Relaxed structures: PbCdSeTe

In PbCdSeTe, every Cd atom was replaced by Mg, Zn or Hg. Each began in the structure of PbCdSeTe, and the atoms and the lattice relaxed within its symmetry.

PbCdSeTe (P3m1), unstable to distortion according to a learned potential, relaxed in LDA (VASP):
{"group": "P3m1", "cell": {"a": 4.3, "c": 8.53}, "sites": [["Cd", "1b", "1/3", "2/3", 0.494], ["Pb", "1a", 0, 0, 0.0259], ["Se", "1a", 0, 0, 0.4024], ["Te", "1b", "1/3", "2/3", 0.8294]]}

PbZnSeTe (P3m1), unstable to distortion according to a learned potential, relaxed in LDA (VASP):
{"group": "P3m1", "cell": {"a": 4.062, "c": 8.517}, "sites": [["Pb", "1a", 0, 0, 0.0238], ["Se", "1a", 0, 0, 0.4211], ["Te", "1b", "1/3", "2/3", 0.8134], ["Zn", "1b", "1/3", "2/3", 0.4935]]}

PbHgSeTe (P3m1), unstable to distortion according to a learned potential, relaxed in LDA (VASP):
{"group": "P3m1", "cell": {"a": 4.329, "c": 8.549}, "sites": [["Hg", "1b", "1/3", "2/3", 0.4933], ["Pb", "1a", 0, 0, 0.0251], ["Se", "1a", 0, 0, 0.4023], ["Te", "1b", "1/3", "2/3", 0.831]]}

PbHgSeTe (P3m1), held on the lattice of PbCdSeTe, relaxed in LDA (VASP):
{"group": "P3m1", "cell": {"a": 4.3, "c": 8.53}, "sites": [["Hg", "1b", "1/3", "2/3", 0.4944], ["Pb", "1a", 0, 0, 0.0262], ["Se", "1a", 0, 0, 0.4006], ["Te", "1b", "1/3", "2/3", 0.8305]]}
